Relaxed structures: NbSiC2

In NbSiC2, one C atom in 18 (site 2 of 6) was replaced by N, P or As. All runs used one cell of 36 atoms, in which the atoms and the lattice relaxed.

NbSiC2 (P3m1), relaxed in PBEsol:
{"group": "P3m1", "cell": {"a": 3.2, "c": 16.433}, "sites": [["C", "1a", 0, 0, 0.3881], ["C", "1a", 0, 0, 0.8737], ["C", "1b", "1/3", "2/3", 0.0238], ["C", "1b", "1/3", "2/3", 0.7228], ["C", "1c", "2/3", "1/3", 0.2074], ["C", "1c", "2/3", "1/3", 0.5368], ["Nb", "1b", "1/3", "2/3", 0.1558], ["Nb", "1c", "2/3", "1/3", 0.3332], ["Nb", "1c", "2/3", "1/3", 0.669], ["Si", "1a", 0, 0, 0.5046], ["Si", "1a", 0, 0, 0.9915], ["Si", "1b", "1/3", "2/3", 0.8394]]}

N substituting for C (site 2 of 6) in NbSiC2 (P3m1), 1 in 18, relaxed in PBEsol:
{"group": "P31m", "cell": {"a": 5.527, "c": 16.436}, "sites": [["C", "1a", 0, 0, 0.1265], ["C", "2b", "1/3", "2/3", 0.1265], ["C", "2b", "1/3", "2/3", 0.6126], ["C", "3c", 0, 0.3324, 0.4648], ["C", "3c", 0, 0.334, 0.7908], ["C", "3c", 0, 0.6659, 0.2774], ["C", "3c", 0, 0.6665, 0.976], ["N", "1a", 0, 0, 0.6081], ["Nb", "3c", 0, 0.33, 0.6663], ["Nb", "3c", 0, 0.332, 0.3317], ["Nb", "3c", 0, 0.6672, 0.8442], ["Si", "1a", 0, 0, 0.0086], ["Si", "1a", 0, 0, 0.4946], ["Si", "2b", "1/3", "2/3", 0.0087], ["Si", "2b", "1/3", "2/3", 0.4956], ["Si", "3c", 0, 0.6665, 0.161]]}

P substituting for C (site 2 of 6) in NbSiC2 (P3m1), 1 in 18, relaxed in PBEsol:
{"group": "P31m", "cell": {"a": 5.543, "c": 16.776}, "sites": [["C", "1a", 0, 0, 0.1264], ["C", "2b", "1/3", "2/3", 0.1263], ["C", "2b", "1/3", "2/3", 0.6105], ["C", "3c", 0, 0.3362, 0.8017], ["C", "3c", 0, 0.3458, 0.4559], ["C", "3c", 0, 0.6629, 0.2738], ["C", "3c", 0, 0.6663, 0.9789], ["Nb", "3c", 0, 0.3274, 0.328], ["Nb", "3c", 0, 0.3628, 0.6774], ["Nb", "3c", 0, 0.6695, 0.8491], ["P", "1a", 0, 0, 0.602], ["Si", "1a", 0, 0, 0.0108], ["Si", "1a", 0, 0, 0.462], ["Si", "2b", "1/3", "2/3", 0.0107], ["Si", "2b", "1/3", "2/3", 0.4956], ["Si", "3c", 0, 0.666, 0.1598]]}

As substituting for C (site 2 of 6) in NbSiC2 (P3m1), 1 in 18, relaxed in PBEsol:
{"group": "P31m", "cell": {"a": 5.55, "c": 16.827}, "sites": [["As", "1a", 0, 0, 0.6014], ["C", "1a", 0, 0, 0.1264], ["C", "2b", "1/3", "2/3", 0.1263], ["C", "2b", "1/3", "2/3", 0.6098], ["C", "3c", 0, 0.3361, 0.8031], ["C", "3c", 0, 0.3466, 0.4551], ["C", "3c", 0, 0.6631, 0.2732], ["C", "3c", 0, 0.6663, 0.9793], ["Nb", "3c", 0, 0.3267, 0.3274], ["Nb", "3c", 0, 0.3748, 0.6796], ["Nb", "3c", 0, 0.6696, 0.8499], ["Si", "1a", 0, 0, 0.0111], ["Si", "1a", 0, 0, 0.456], ["Si", "2b", "1/3", "2/3", 0.011], ["Si", "2b", "1/3", "2/3", 0.4952], ["Si", "3c", 0, 0.666, 0.1596]]}
